AuZnP3 (C2/m)

The starting structure is that of Au2P3 (C2/m), with half of the Au replaced by Zn in one ordered arrangement.

How was it computed?
We optimised the atoms and lattice with plane-wave PBEsol in VASP, keeping the symmetry. For comparison we relaxed it with the machine-learned potential PET-OMAD-S.

Computing times, on virtual CPUs of a shared server
Method | k-points | One run
PBEsol (VASP) | 7×7×8 | 5.2 min on 2 CPUs
PET-OMAD-S | n/a | under 1 s on 1 CPU
One run is the wall time to compute the 10-atom cell from scratch, at fixed geometry with those k-points, plus any analysis of its bands, orbitals and charges, which differs between methods.

The density of states is a broadened average over interpolated bands, and can be 20% or more from the value at the Fermi level itself. The formation energy's elemental references include orthorhombic P.

What does the calculation predict?
Property | Method and value
Formation energy (eV/atom) | PBEsol gives −0.040, PET-OMAD-S gives −0.049
Bulk modulus (GPa) | PET-OMAD-S gives 75
Density of states within 0.4 eV of E_F (states/eV per atom) | PBEsol gives 0.26

What is known of its stability?
At 0 K, PET-OMAD-S finds it unstable, with imaginary vibration in a supercell of 80 atoms (down to 34i cm⁻¹).

Where are the atoms?
data_AuZnP3
_symmetry_space_group_name_H-M 'C2/m'
_symmetry_Int_Tables_number 12
_cell_length_a 5.969
_cell_length_b 14.738
_cell_length_c 4.612
_cell_angle_alpha 90
_cell_angle_beta 117.84
_cell_angle_gamma 90
loop_
_atom_site_label
_atom_site_fract_x
_atom_site_fract_y
_atom_site_fract_z
P1 0.3038 0 0.4737
P2 0.1918 0.3843 0.2068
Zn1 0 0.1287 0
Au1 0.25 0.25 0.5